Relaxed structures: Ge2SbAlSe5

Biaxial strain was applied to Ge2SbAlSe5 in the (0001) plane. Positive strain is tensile. Indices refer to the conventional cell of the ordered crystal (P3m1). The atoms and the rest of the lattice relaxed, so that the only stress is the imposed one.

Ge2SbAlSe5 (P3m1), -1.6% biaxial strain in the (0001) plane, relaxed in rev-vdW-DF2 (VASP):
{"group": "P3m1", "cell": {"a": 3.847, "c": 16.11}, "sites": [["Al", "1a", 0, 0, 0.3195], ["Ge", "1b", "1/3", "2/3", 0.8997], ["Ge", "1c", "2/3", "1/3", 0.1086], ["Sb", "1a", 0, 0, 0.6733], ["Se", "1a", 0, 0, 0.0096], ["Se", "1b", "1/3", "2/3", 0.2197], ["Se", "1b", "1/3", "2/3", 0.5721], ["Se", "1c", "2/3", "1/3", 0.3958], ["Se", "1c", "2/3", "1/3", 0.8016]]}

Ge2SbAlSe5 (P3m1), -0.8% biaxial strain in the (0001) plane, relaxed in rev-vdW-DF2 (VASP):
{"group": "P3m1", "cell": {"a": 3.878, "c": 15.999}, "sites": [["Al", "1a", 0, 0, 0.3198], ["Ge", "1b", "1/3", "2/3", 0.8997], ["Ge", "1c", "2/3", "1/3", 0.1086], ["Sb", "1a", 0, 0, 0.6733], ["Se", "1a", 0, 0, 0.0096], ["Se", "1b", "1/3", "2/3", 0.2195], ["Se", "1b", "1/3", "2/3", 0.5723], ["Se", "1c", "2/3", "1/3", 0.3958], ["Se", "1c", "2/3", "1/3", 0.8014]]}

Ge2SbAlSe5 (P3m1), +0.8% biaxial strain in the (0001) plane, relaxed in rev-vdW-DF2 (VASP):
{"group": "P3m1", "cell": {"a": 3.941, "c": 15.774}, "sites": [["Al", "1a", 0, 0, 0.3203], ["Ge", "1b", "1/3", "2/3", 0.8996], ["Ge", "1c", "2/3", "1/3", 0.1086], ["Sb", "1a", 0, 0, 0.6731], ["Se", "1a", 0, 0, 0.0096], ["Se", "1b", "1/3", "2/3", 0.2193], ["Se", "1b", "1/3", "2/3", 0.5725], ["Se", "1c", "2/3", "1/3", 0.3959], ["Se", "1c", "2/3", "1/3", 0.8012]]}

Ge2SbAlSe5 (P3m1), +1.6% biaxial strain in the (0001) plane, relaxed in rev-vdW-DF2 (VASP):
{"group": "P3m1", "cell": {"a": 3.972, "c": 15.657}, "sites": [["Al", "1a", 0, 0, 0.3206], ["Ge", "1b", "1/3", "2/3", 0.8995], ["Ge", "1c", "2/3", "1/3", 0.1086], ["Sb", "1a", 0, 0, 0.673], ["Se", "1a", 0, 0, 0.0096], ["Se", "1b", "1/3", "2/3", 0.2192], ["Se", "1b", "1/3", "2/3", 0.5725], ["Se", "1c", "2/3", "1/3", 0.3959], ["Se", "1c", "2/3", "1/3", 0.8011]]}

Ge2SbAlSe5 (P3m1), +1.6% biaxial strain in the (0001) plane, other dimensions held, relaxed in rev-vdW-DF2 (VASP):
{"group": "P3m1", "cell": {"a": 3.972, "c": 15.888}, "sites": [["Al", "1a", 0, 0, 0.3185], ["Ge", "1b", "1/3", "2/3", 0.9003], ["Ge", "1c", "2/3", "1/3", 0.1078], ["Sb", "1a", 0, 0, 0.6757], ["Se", "1a", 0, 0, 0.0092], ["Se", "1b", "1/3", "2/3", 0.2172], ["Se", "1b", "1/3", "2/3", 0.5764], ["Se", "1c", "2/3", "1/3", 0.3926], ["Se", "1c", "2/3", "1/3", 0.8023]]}
